Relaxed structures: Ti4Fe3Pd

In Ti4Fe3Pd, one Fe atom in 12 (site 1 of 3) was replaced by Al, Mn or Ru. All runs used one cell of 32 atoms, in which the atoms and the lattice relaxed.

Al substituting for Fe (site 1 of 3) in Ti4Fe3Pd (P4/mmm), 1 in 12, spin-polarized, relaxed in r2SCAN (doubtful):
{"group": "I4/mmm", "cell": {"a": 8.631, "c": 12.228}, "sites": [["Al", "2a", 0, 0, 0], ["Fe", "2b", 0, 0, 0.5], ["Fe", "4c", 0, 0.5, 0], ["Fe", "4d", 0, 0.5, 0.25], ["Fe", "4e", 0, 0, 0.244], ["Fe", "8h", 0.2452, 0.2452, 0], ["Pd", "8f", 0.25, 0.25, 0.25], ["Ti", "16n", 0, 0.2479, 0.3813], ["Ti", "16n", 0, 0.2591, 0.1227]]}

Al substituting for Fe (site 1 of 3) in Ti4Fe3Pd (P4/mmm), 1 in 12, spin-polarized, relaxed in PBEsol:
{"group": "I4/mmm", "cell": {"a": 8.437, "c": 12.03}, "sites": [["Al", "2a", 0, 0, 0], ["Fe", "2b", 0, 0, 0.5], ["Fe", "4c", 0, 0.5, 0], ["Fe", "4d", 0, 0.5, 0.25], ["Fe", "4e", 0, 0, 0.2484], ["Fe", "8h", 0.2463, 0.2463, 0], ["Pd", "8f", 0.25, 0.25, 0.25], ["Ti", "16n", 0, 0.2468, 0.3815], ["Ti", "16n", 0, 0.26, 0.1234]]}

Mn substituting for Fe (site 1 of 3) in Ti4Fe3Pd (P4/mmm), 1 in 12, spin-polarized, relaxed in r2SCAN (doubtful):
{"group": "I4/mmm", "cell": {"a": 8.627, "c": 12.201}, "sites": [["Fe", "2b", 0, 0, 0.5], ["Fe", "4c", 0, 0.5, 0], ["Fe", "4d", 0, 0.5, 0.25], ["Fe", "4e", 0, 0, 0.2449], ["Fe", "8h", 0.2483, 0.2483, 0], ["Mn", "2a", 0, 0, 0], ["Pd", "8f", 0.25, 0.25, 0.25], ["Ti", "16n", 0, 0.2489, 0.381], ["Ti", "16n", 0, 0.2553, 0.1208]]}

Mn substituting for Fe (site 1 of 3) in Ti4Fe3Pd (P4/mmm), 1 in 12, spin-polarized, relaxed in PBEsol:
{"group": "I4/mmm", "cell": {"a": 8.358, "c": 12.062}, "sites": [["Fe", "2b", 0, 0, 0.5], ["Fe", "4c", 0, 0.5, 0], ["Fe", "4d", 0, 0.5, 0.25], ["Fe", "4e", 0, 0, 0.2509], ["Fe", "8h", 0.2491, 0.2491, 0.5], ["Mn", "2a", 0, 0, 0], ["Pd", "8f", 0.25, 0.25, 0.25], ["Ti", "16n", 0, 0.2493, 0.1194], ["Ti", "16n", 0, 0.2504, 0.3803]]}

Ru substituting for Fe (site 1 of 3) in Ti4Fe3Pd (P4/mmm), 1 in 12, spin-polarized, relaxed in r2SCAN (doubtful):
{"group": "I4/mmm", "cell": {"a": 8.595, "c": 12.214}, "sites": [["Fe", "2b", 0, 0, 0.5], ["Fe", "4c", 0, 0.5, 0], ["Fe", "4d", 0, 0.5, 0.25], ["Fe", "4e", 0, 0, 0.2498], ["Fe", "8h", 0.2495, 0.2495, 0], ["Pd", "8f", 0.25, 0.25, 0.25], ["Ru", "2a", 0, 0, 0], ["Ti", "16n", 0, 0.2492, 0.381], ["Ti", "16n", 0, 0.2529, 0.1205]]}

Ru substituting for Fe (site 1 of 3) in Ti4Fe3Pd (P4/mmm), 1 in 12, spin-polarized, relaxed in PBEsol:
{"group": "I4/mmm", "cell": {"a": 8.393, "c": 12.067}, "sites": [["Fe", "2b", 0, 0, 0.5], ["Fe", "4c", 0, 0.5, 0], ["Fe", "4d", 0, 0.5, 0.25], ["Fe", "4e", 0, 0, 0.2515], ["Fe", "8h", 0.2487, 0.2487, 0.5], ["Pd", "8f", 0.25, 0.25, 0.25], ["Ru", "2a", 0, 0, 0], ["Ti", "16n", 0, 0.2488, 0.3805], ["Ti", "16n", 0, 0.2544, 0.1212]]}
